Relaxed structures: CuInS2

In CuInS2, a fraction x of the Cu atoms was replaced by Ag. Every composition used one cell of 8 atoms with 2 of these sites, and the atoms and the lattice relaxed.

CuAgIn2S4 (I-4), relaxed in HSE06:
{"group": "I-4", "cell": {"a": 5.708, "c": 11.348}, "sites": [["Ag", "2c", 0, 0.5, 0.25], ["Cu", "2a", 0, 0, 0], ["In", "2b", 0, 0, 0.5], ["In", "2d", 0, 0.5, 0.75], ["S", "8g", 0.2341, 0.2469, 0.8823]]}
